Relaxed structures: ZnAl2O4

In ZnAl2O4, one Al atom in 8 was replaced by Ge, In or Sn. All runs used one cell of 28 atoms, in which the atoms and the lattice relaxed.

Ge substituting for Al in ZnAl2O4 (Fd-3m), 1 in 8, relaxed in r2SCAN (VASP):
{"group": "P2/m", "cell": {"a": 5.788, "b": 5.743, "c": 8.161, "beta": 90.69}, "sites": [["Al", "1b", 0, 0.5, 0], ["Al", "1e", 0.5, 0.5, 0], ["Al", "1g", 0.5, 0, 0.5], ["Al", "4o", 0.2571, 0.2513, 0.2456], ["Ge", "1c", 0, 0, 0.5], ["O", "2m", 0.0405, 0, 0.2486], ["O", "2m", 0.4768, 0, 0.2636], ["O", "2n", 0.0323, 0.5, 0.2352], ["O", "2n", 0.4748, 0.5, 0.2313], ["O", "4o", 0.2512, 0.2809, 0.013], ["O", "4o", 0.2655, 0.2305, 0.4809], ["Zn", "2m", 0.2498, 0, 0.8777], ["Zn", "2n", 0.2482, 0.5, 0.629]]}

In substituting for Al in ZnAl2O4 (Fd-3m), 1 in 8, relaxed in r2SCAN (VASP):
{"group": "P2/m", "cell": {"a": 5.838, "b": 5.755, "c": 8.18, "beta": 91.22}, "sites": [["Al", "1b", 0, 0.5, 0], ["Al", "1e", 0.5, 0.5, 0], ["Al", "1g", 0.5, 0, 0.5], ["Al", "4o", 0.2613, 0.2517, 0.2438], ["In", "1c", 0, 0, 0.5], ["O", "2m", 0.0473, 0, 0.2402], ["O", "2m", 0.4811, 0, 0.2629], ["O", "2n", 0.034, 0.5, 0.2348], ["O", "2n", 0.4771, 0.5, 0.23], ["O", "4o", 0.252, 0.2822, 0.0122], ["O", "4o", 0.2739, 0.2365, 0.4775], ["Zn", "2m", 0.248, 0, 0.8795], ["Zn", "2n", 0.2475, 0.5, 0.6294]]}

Sn substituting for Al in ZnAl2O4 (Fd-3m), 1 in 8, relaxed in r2SCAN (VASP):
{"group": "P2/m", "cell": {"a": 5.874, "b": 5.767, "c": 8.214, "beta": 91.56}, "sites": [["Al", "1b", 0, 0.5, 0], ["Al", "1e", 0.5, 0.5, 0], ["Al", "1g", 0.5, 0, 0.5], ["Al", "4o", 0.264, 0.2523, 0.2417], ["O", "2m", 0.0512, 0, 0.2377], ["O", "2m", 0.4819, 0, 0.2628], ["O", "2n", 0.0363, 0.5, 0.2337], ["O", "2n", 0.4781, 0.5, 0.2287], ["O", "4o", 0.2526, 0.2827, 0.0116], ["O", "4o", 0.2768, 0.2375, 0.4762], ["Sn", "1c", 0, 0, 0.5], ["Zn", "2m", 0.2479, 0, 0.8794], ["Zn", "2n", 0.2458, 0.5, 0.6312]]}
